Relaxed structures: Mg6In2N

One point defect at a time was put into Mg6In2N: In-on-N antisite; In vacancy. The perfect cell has 72 atoms. Its lattice was held, and the atoms relaxed.

Mg6In2N (Fm-3m), relaxed in r2SCAN:
{"group": "Fm-3m", "cell": {"a": 8.836}, "sites": [["In", "8c", 0.25, 0.25, 0.25], ["Mg", "24e", 0, 0, 0.2439], ["N", "4a", 0, 0, 0]]}

Mg6In2N (Fm-3m), relaxed in PBEsol:
{"group": "Fm-3m", "cell": {"a": 8.821}, "sites": [["In", "8c", 0.25, 0.25, 0.25], ["Mg", "24e", 0, 0, 0.2447], ["N", "4a", 0, 0, 0]]}

Mg6In2N (Fm-3m), relaxed in r2SCAN+D3(BJ)-ATM:
{"group": "Fm-3m", "cell": {"a": 8.786}, "sites": [["In", "8c", 0.25, 0.25, 0.25], ["Mg", "24e", 0, 0, 0.2445], ["N", "4a", 0, 0, 0]]}

A neutral In-on-N antisite in Mg6In2N (Fm-3m), 72-atom cell, relaxed in r2SCAN:
{"group": "Fm-3m", "cell": {"a": 17.671}, "sites": [["In", "4a", 0, 0, 0], ["In", "32f", 0.1214, 0.1214, 0.1214], ["In", "32f", 0.1257, 0.1257, 0.3743], ["Mg", "24e", 0, 0, 0.1512], ["Mg", "24e", 0, 0, 0.3776], ["Mg", "48g", 0.1218, 0.25, 0.25], ["Mg", "96j", 0, 0.1297, 0.2533], ["N", "4b", 0, 0, 0.5], ["N", "24d", 0, 0.25, 0.25]]}

A neutral In-on-N antisite in Mg6In2N (Fm-3m), 72-atom cell, relaxed in PBEsol:
{"group": "Fm-3m", "cell": {"a": 17.642}, "sites": [["In", "4a", 0, 0, 0], ["In", "32f", 0.1215, 0.1215, 0.1215], ["In", "32f", 0.1256, 0.1256, 0.3744], ["Mg", "24e", 0, 0, 0.1513], ["Mg", "24e", 0, 0, 0.3773], ["Mg", "48g", 0.1222, 0.25, 0.25], ["Mg", "96j", 0, 0.1293, 0.2533], ["N", "4b", 0, 0, 0.5], ["N", "24d", 0, 0.25, 0.25]]}

A neutral In vacancy in Mg6In2N (Fm-3m), 72-atom cell, relaxed in r2SCAN:
{"group": "F-43m", "cell": {"a": 17.671}, "sites": [["In", "4b", 0, 0, 0.5], ["In", "4c", 0.25, 0.25, 0.25], ["In", "4d", 0.25, 0.25, 0.75], ["In", "24f", 0, 0, 0.2467], ["In", "24g", 0.0002, 0.25, 0.75], ["Mg", "48h", 0.0026, 0.1262, 0.1262], ["Mg", "48h", 0.0028, 0.125, 0.625], ["Mg", "48h", 0.1244, 0.1244, 0.2469], ["Mg", "48h", 0.1248, 0.1248, 0.7466], ["N", "16e", 0.124, 0.376, 0.376], ["N", "16e", 0.1248, 0.1248, 0.6248]]}

A neutral In vacancy in Mg6In2N (Fm-3m), 72-atom cell, relaxed in PBEsol:
{"group": "F-43m", "cell": {"a": 17.642}, "sites": [["In", "4b", 0, 0, 0.5], ["In", "4c", 0.25, 0.25, 0.25], ["In", "4d", 0.25, 0.25, 0.75], ["In", "24f", 0, 0, 0.2473], ["In", "24g", 0.0002, 0.25, 0.75], ["Mg", "48h", 0.0021, 0.1256, 0.1256], ["Mg", "48h", 0.0025, 0.1251, 0.6251], ["Mg", "48h", 0.1243, 0.1243, 0.2471], ["Mg", "48h", 0.1247, 0.1247, 0.7471], ["N", "16e", 0.1239, 0.1239, 0.1239], ["N", "16e", 0.1249, 0.1249, 0.6249]]}

A neutral In vacancy in Mg6In2N (Fm-3m), 72-atom cell, relaxed in r2SCAN+D3(BJ)-ATM:
{"group": "F-43m", "cell": {"a": 17.573}, "sites": [["In", "4b", 0, 0, 0.5], ["In", "4c", 0.25, 0.25, 0.25], ["In", "4d", 0.25, 0.25, 0.75], ["In", "24f", 0, 0, 0.247], ["In", "24g", 0.0002, 0.25, 0.75], ["Mg", "48h", 0.0023, 0.126, 0.126], ["Mg", "48h", 0.0026, 0.125, 0.625], ["Mg", "48h", 0.1244, 0.1244, 0.2472], ["Mg", "48h", 0.1248, 0.1248, 0.7469], ["N", "16e", 0.124, 0.124, 0.124], ["N", "16e", 0.1248, 0.1248, 0.6248]]}
